Relaxed structures: Ti2InN

In Ti2InN, every Ti atom was replaced by V, Zr or Hf. Each began in the structure of Ti2InN, and the atoms and the lattice relaxed within its symmetry.

Ti2InN (R-3m), relaxed in SOGGA (VASP):
{"group": "R-3m", "cell": {"a": 3.041, "c": 20.907}, "sites": [["In", "3a", 0, 0, 0], ["N", "3b", 0, 0, 0.5], ["Ti", "6c", 0, 0, 0.2195]]}

Ti2InN (R-3m), relaxed in rVV10 (VASP):
{"group": "R-3m", "cell": {"a": 3.108, "c": 21.23}, "sites": [["In", "3a", 0, 0, 0], ["N", "3b", 0, 0, 0.5], ["Ti", "6c", 0, 0, 0.2196]]}

Ti2InN (R-3m), relaxed in HSE03 (our DFT code):
{"group": "R-3m", "cell": {"a": 3.047, "c": 21.163}, "sites": [["In", "3a", 0, 0, 0], ["N", "3b", 0, 0, 0.5], ["Ti", "6c", 0, 0, 0.2194]]}

V2InN (R-3m), relaxed in PBEsol (our DFT code):
{"group": "R-3m", "cell": {"a": 2.988, "c": 19.966}, "sites": [["In", "3a", 0, 0, 0], ["N", "3b", 0, 0, 0.5], ["V", "6c", 0, 0, 0.2164]]}

V2InN (R-3m), relaxed in rVV10 (VASP):
{"group": "R-3m", "cell": {"a": 3.053, "c": 20.278}, "sites": [["In", "3a", 0, 0, 0], ["N", "3b", 0, 0, 0.5], ["V", "6c", 0, 0, 0.2165]]}

V2InN (R-3m), relaxed in HSE03 (our DFT code):
{"group": "R-3m", "cell": {"a": 3.009, "c": 19.887}, "sites": [["In", "3a", 0, 0, 0], ["N", "3b", 0, 0, 0.5], ["V", "6c", 0, 0, 0.2152]]}

V2InN (R-3m), relaxed in HSE06 (our DFT code):
{"group": "R-3m", "cell": {"a": 3.008, "c": 19.85}, "sites": [["In", "3a", 0, 0, 0], ["N", "3b", 0, 0, 0.5], ["V", "6c", 0, 0, 0.2152]]}

Zr2InN (R-3m), relaxed in rVV10 (VASP):
{"group": "R-3m", "cell": {"a": 3.311, "c": 22.688}, "sites": [["In", "3a", 0, 0, 0], ["N", "3b", 0, 0, 0.5], ["Zr", "6c", 0, 0, 0.2228]]}

Zr2InN (R-3m), relaxed in HSE03 (our DFT code):
{"group": "R-3m", "cell": {"a": 3.271, "c": 22.462}, "sites": [["In", "3a", 0, 0, 0], ["N", "3b", 0, 0, 0.5], ["Zr", "6c", 0, 0, 0.2222]]}

Zr2InN (R-3m), relaxed in HSE06 (our DFT code):
{"group": "R-3m", "cell": {"a": 3.267, "c": 22.455}, "sites": [["In", "3a", 0, 0, 0], ["N", "3b", 0, 0, 0.5], ["Zr", "6c", 0, 0, 0.2223]]}

Hf2InN (R-3m), relaxed in SOGGA (VASP):
{"group": "R-3m", "cell": {"a": 3.192, "c": 22.12}, "sites": [["Hf", "6c", 0, 0, 0.2227], ["In", "3a", 0, 0, 0], ["N", "3b", 0, 0, 0.5]]}

Hf2InN (R-3m), relaxed in rVV10 (VASP):
{"group": "R-3m", "cell": {"a": 3.258, "c": 22.564}, "sites": [["Hf", "6c", 0, 0, 0.223], ["In", "3a", 0, 0, 0], ["N", "3b", 0, 0, 0.5]]}

Hf2InN (R-3m), relaxed in HSE03 (our DFT code):
{"group": "R-3m", "cell": {"a": 3.228, "c": 22.373}, "sites": [["Hf", "6c", 0, 0, 0.2227], ["In", "3a", 0, 0, 0], ["N", "3b", 0, 0, 0.5]]}

Zr2InN (R-3m), held on the lattice of Ti2InN, relaxed in r2SCAN (our DFT code):
{"group": "R-3m", "cell": {"a": 3.069, "c": 21.107}, "sites": [["In", "3a", 0, 0, 0], ["N", "3b", 0, 0, 0.5], ["Zr", "6c", 0, 0, 0.2254]]}

Zr2InN (R-3m), held on the lattice of Ti2InN, relaxed in PBEsol (our DFT code):
{"group": "R-3m", "cell": {"a": 3.067, "c": 20.771}, "sites": [["In", "3a", 0, 0, 0], ["N", "3b", 0, 0, 0.5], ["Zr", "6c", 0, 0, 0.2253]]}

Zr2InN (R-3m), held on the lattice of Ti2InN, relaxed in rVV10 (VASP):
{"group": "R-3m", "cell": {"a": 3.107, "c": 21.232}, "sites": [["In", "3a", 0, 0, 0], ["N", "3b", 0, 0, 0.5], ["Zr", "6c", 0, 0, 0.2256]]}

Zr2InN (R-3m), held on the lattice of Ti2InN, relaxed in HSE03 (our DFT code):
{"group": "R-3m", "cell": {"a": 3.048, "c": 21.16}, "sites": [["In", "3a", 0, 0, 0], ["N", "3b", 0, 0, 0.5], ["Zr", "6c", 0, 0, 0.2252]]}

Zr2InN (R-3m), held on the lattice of Ti2InN, relaxed in HSE06 (our DFT code):
{"group": "R-3m", "cell": {"a": 3.041, "c": 21.177}, "sites": [["In", "3a", 0, 0, 0], ["N", "3b", 0, 0, 0.5], ["Zr", "6c", 0, 0, 0.2252]]}
